Relaxed structures: Hf5Te4

The amount of Pt in Hf5Te4 was varied, by putting it in place of one Hf atom (12-fold site) in cells of 45, 27 and 18 atoms. In each cell the atoms and the lattice relaxed.

Hf5Te4 (I4/m), relaxed in HSEsol:
{"group": "I4/m", "cell": {"a": 10.671, "c": 3.696}, "sites": [["Hf", "2a", 0, 0, 0], ["Hf", "8h", 0.1333, 0.808, 0.5], ["Te", "8h", 0.0508, 0.2844, 0]]}

Pt substituting for Hf (12-fold site) in Hf5Te4 (I4/m), 4% Pt, relaxed in r2SCAN:
{"group": "I4/m", "cell": {"a": 10.716, "c": 18.846}, "sites": [["Hf", "4e", 0, 0, 0.1984], ["Hf", "4e", 0, 0, 0.3984], ["Hf", "8h", 0.129, 0.1908, 0.5], ["Hf", "16i", 0.1266, 0.1834, 0.0915], ["Hf", "16i", 0.1291, 0.192, 0.2991], ["Pt", "2a", 0, 0, 0], ["Te", "8h", 0.0523, 0.6934, 0], ["Te", "16i", 0.0538, 0.7201, 0.1979], ["Te", "16i", 0.0572, 0.7175, 0.3988]]}

Pt substituting for Hf (12-fold site) in Hf5Te4 (I4/m), 4% Pt, relaxed in PBEsol:
{"group": "I4/m", "cell": {"a": 10.606, "c": 18.529}, "sites": [["Hf", "4e", 0, 0, 0.1981], ["Hf", "4e", 0, 0, 0.3984], ["Hf", "8h", 0.1304, 0.1903, 0.5], ["Hf", "16i", 0.1284, 0.1839, 0.0917], ["Hf", "16i", 0.1306, 0.1918, 0.299], ["Pt", "2a", 0, 0, 0], ["Te", "8h", 0.0508, 0.6902, 0], ["Te", "16i", 0.0519, 0.7171, 0.1977], ["Te", "16i", 0.0554, 0.7145, 0.3987]]}

Pt substituting for Hf (12-fold site) in Hf5Te4 (I4/m), 4% Pt, relaxed in HSE06:
{"group": "I4/m", "cell": {"a": 10.714, "c": 18.682}, "sites": [["Hf", "4e", 0, 0, 0.2002], ["Hf", "4e", 0, 0, 0.3989], ["Hf", "8h", 0.1315, 0.1926, 0.5], ["Hf", "16i", 0.1284, 0.1846, 0.0921], ["Hf", "16i", 0.1316, 0.1936, 0.2998], ["Pt", "2a", 0, 0, 0], ["Te", "8h", 0.0505, 0.6941, 0], ["Te", "16i", 0.0521, 0.7203, 0.1984], ["Te", "16i", 0.0554, 0.7165, 0.3991]]}

Pt substituting for Hf (12-fold site) in Hf5Te4 (I4/m), 6.67% Pt, relaxed in r2SCAN:
{"group": "I4/m", "cell": {"a": 10.701, "c": 11.301}, "sites": [["Hf", "4e", 0, 0, 0.3216], ["Hf", "8h", 0.1269, 0.1865, 0.5], ["Hf", "16i", 0.1245, 0.1864, 0.1492], ["Pt", "2a", 0, 0, 0], ["Te", "8h", 0.0562, 0.6899, 0], ["Te", "16i", 0.0578, 0.7226, 0.3276]]}

Pt substituting for Hf (12-fold site) in Hf5Te4 (I4/m), 6.67% Pt, relaxed in PBEsol:
{"group": "I4/m", "cell": {"a": 10.583, "c": 11.107}, "sites": [["Hf", "4e", 0, 0, 0.3229], ["Hf", "8h", 0.1292, 0.1865, 0.5], ["Hf", "16i", 0.1269, 0.1867, 0.1508], ["Pt", "2a", 0, 0, 0], ["Te", "8h", 0.0538, 0.6876, 0], ["Te", "16i", 0.0549, 0.719, 0.3277]]}

Pt substituting for Hf (12-fold site) in Hf5Te4 (I4/m), 6.67% Pt, relaxed in HSE06:
{"group": "I4/m", "cell": {"a": 10.677, "c": 11.23}, "sites": [["Hf", "4e", 0, 0, 0.3238], ["Hf", "8h", 0.13, 0.1881, 0.5], ["Hf", "16i", 0.1272, 0.1876, 0.1513], ["Pt", "2a", 0, 0, 0], ["Te", "8h", 0.0538, 0.6914, 0], ["Te", "16i", 0.0552, 0.7214, 0.3283]]}

Pt substituting for Hf (12-fold site) in Hf5Te4 (I4/m), 10% Pt, relaxed in r2SCAN:
18
Lattice="0.0131 0.011 -7.4844 5.3261 5.4955 -1.8883 5.2567 -5.4206 -1.8727" pbc="T T T"
Pt 10.592 0.087 -11.24
Hf 8.667 1.312 -9.569
Te 5.961 2.238 -9.384
Hf 6.63 -3.305 -7.613
Hf 3.98 3.479 -7.628
Te 7.639 -0.573 -7.477
Hf 10.585 0.082 -7.497
Te 3.297 0.728 -7.445
Hf 1.928 -1.202 -5.821
Te 4.579 -2.496 -5.623
Te 6.009 2.585 -5.611
Hf 8.66 1.291 -5.413
Te 7.291 -0.64 -3.789
Te 2.949 0.661 -3.757
Hf 6.608 -3.39 -3.606
Hf 3.958 3.394 -3.621
Te 4.626 -2.15 -1.85
Hf 1.92 -1.224 -1.665

Pt substituting for Hf (12-fold site) in Hf5Te4 (I4/m), 10% Pt, relaxed in PBEsol:
18
Lattice="0.0107 0.0055 -7.3536 5.3012 5.308 -1.8498 5.2999 -5.304 -1.842" pbc="T T T"
Pt 10.608 0.011 -11.04
Hf 8.645 1.318 -9.354
Te 5.918 2.051 -9.207
Hf 6.619 -3.297 -7.484
Hf 3.988 3.372 -7.499
Hf 10.602 0.008 -7.363
Te 7.652 -0.593 -7.347
Te 3.264 0.638 -7.312
Hf 1.975 -1.303 -5.662
Te 4.68 -2.362 -5.521
Te 5.923 2.374 -5.513
Hf 8.628 1.315 -5.372
Te 7.34 -0.626 -3.722
Te 2.951 0.605 -3.687
Hf 3.984 3.309 -3.55
Hf 6.615 -3.36 -3.535
Te 4.686 -2.039 -1.827
Hf 1.959 -1.306 -1.68

Pt substituting for Hf (12-fold site) in Hf5Te4 (I4/m), 10% Pt, relaxed in HSE06:
18
Lattice="0.0114 0.0091 -7.4388 5.3291 5.4261 -1.8742 5.2792 -5.372 -1.8614" pbc="T T T"
Pt 10.616 0.064 -11.169
Hf 8.664 1.341 -9.478
Te 5.938 2.185 -9.321
Hf 6.66 -3.282 -7.557
Hf 3.968 3.427 -7.574
Te 7.659 -0.556 -7.432
Hf 10.61 0.06 -7.449
Te 3.277 0.673 -7.4
Hf 1.963 -1.261 -5.75
Te 4.646 -2.438 -5.585
Te 5.966 2.504 -5.578
Hf 8.648 1.327 -5.414
Te 7.335 -0.607 -3.763
Te 2.953 0.622 -3.731
Hf 6.644 -3.361 -3.589
Hf 3.952 3.348 -3.606
Te 4.673 -2.119 -1.842
Hf 1.948 -1.276 -1.686

Pt substituting for Hf (12-fold site) in Hf5Te4 (I4/m), 10% Pt, relaxed in HSEsol:
18
Lattice="0.0107 0.0054 -7.3707 5.2889 5.2984 -1.8541 5.2941 -5.3007 -1.8464" pbc="T T T"
Pt 10.59 0.004 -11.066
Hf 8.616 1.318 -9.365
Te 5.902 2.077 -9.227
Hf 6.619 -3.286 -7.495
Hf 3.969 3.355 -7.51
Te 7.651 -0.595 -7.366
Hf 10.584 0.002 -7.38
Te 3.233 0.627 -7.33
Hf 1.993 -1.308 -5.662
Te 4.681 -2.379 -5.532
Te 5.904 2.384 -5.528
Hf 8.592 1.313 -5.398
Te 7.352 -0.622 -3.729
Te 2.934 0.601 -3.694
Hf 3.967 3.292 -3.565
Hf 6.616 -3.349 -3.55
Te 4.684 -2.072 -1.832
Hf 1.97 -1.313 -1.695
